Monoclinic Ba6Te2S3Se from first principles

Ba6Te2S3Se was built from Sr6S5Se (C2/m) by replacing 40% of the S by Te in an ordered pattern, then replacing Sr by Ba.

r2SCAN: meta-GGA DFT (our DFT code), gave the structure
HSE06: hybrid DFT (our DFT code), at the r2SCAN geometry
PBEsol: plane-wave DFT (our DFT code), relaxed for itself

Computing times, on virtual CPUs of a shared AMD EPYC server
Method | k-points | One run
r2SCAN (our DFT code) | 4×4×4 | 2.6 min on 1 CPU
PBEsol (our DFT code) | 4×4×4 | 87 s on 1 CPU
r2SCAN+D4 (our DFT code) | 4×4×4 | 88 s on 1 CPU
MS0 (VASP) | 4×4×4 | not given
PBE0-1/3 (VASP) | 3×3×2 | not given
HSE06 (our DFT code) | 3×3×2 | 90 s on 2 CPUs
One run is the wall time to compute the 12-atom cell from scratch, at fixed geometry with those k-points, plus any analysis of its bands, orbitals and charges, which differs between methods.

Spin-orbit coupling is left out of the properties listed below, though the crystal holds Te. The formation energy's elemental references include the S8 molecule.

The crystal is monoclinic (C2). Its primitive cell in extended XYZ format, in Å:
12
Lattice="-8.1946 0.0026 0.0148 4.0991 -7.0957 0.0148 1.3515 2.3408 7.6879" pbc="T T T"
S -1.39 -2.366 3.859
S -0.006 -4.725 0.015
S 2.734 -4.747 3.859
Te -4.155 -2.33 0.015
Te -5.432 -0.032 3.859
Se -8.159 -0.018 0.015
Ba -0.037 -0.055 5.748
Ba -2.715 -4.693 1.97
Ba -4.119 -2.565 5.749
Ba 1.192 -2.514 1.929
Ba -2.582 0.097 1.969
Ba 0.029 -4.528 5.788

Property | r2SCAN | HSE06 | PBEsol
Band gap (eV) | 2.11 | 2.53 | 1.56
Formation energy (eV/atom) | −2.291 | n/a | −1.988
Volume per atom (Å³) | 37.29 | n/a | 35.56
Mean static permittivity | 14.5 | n/a | 16.3
Bulk modulus (GPa) | n/a | n/a | 39

In r2SCAN the gap is indirect; the valence edge is mainly Te p; the conduction edge is mainly Ba d. PBE0-1/3 typically makes a semiconductor's gap 1.1 eV too wide. The hybrid PBE0-1/3 in the program VASP disagrees on the band gap, giving 3.70 eV.

At 0 K, r2SCAN finds no imaginary vibration at the zone centre.